Relaxed structures: Ge2Al2Te5

Hydrostatic pressure was applied to Ge2Al2Te5. The atoms and the lattice relaxed at each pressure.

Ge2Al2Te5 (P-3m1), at 1 GPa, relaxed in rev-vdW-DF2 (VASP):
{"group": "P-3m1", "cell": {"a": 4.076, "c": 16.57}, "sites": [["Al", "2c", 0, 0, 0.3238], ["Ge", "2d", "1/3", "2/3", 0.8935], ["Te", "1a", 0, 0, 0], ["Te", "2d", "1/3", "2/3", 0.2135], ["Te", "2d", "1/3", "2/3", 0.5935]]}

Ge2Al2Te5 (P-3m1), at 2 GPa, relaxed in rev-vdW-DF2 (VASP):
{"group": "P-3m1", "cell": {"a": 4.055, "c": 16.406}, "sites": [["Al", "2c", 0, 0, 0.3251], ["Ge", "2d", "1/3", "2/3", 0.893], ["Te", "1a", 0, 0, 0], ["Te", "2d", "1/3", "2/3", 0.2147], ["Te", "2d", "1/3", "2/3", 0.5913]]}

Ge2Al2Te5 (P-3m1), at 4 GPa, relaxed in rev-vdW-DF2 (VASP):
{"group": "P-3m1", "cell": {"a": 4.015, "c": 16.154}, "sites": [["Al", "2c", 0, 0, 0.3267], ["Ge", "2d", "1/3", "2/3", 0.8924], ["Te", "1a", 0, 0, 0], ["Te", "2d", "1/3", "2/3", 0.2162], ["Te", "2d", "1/3", "2/3", 0.5881]]}
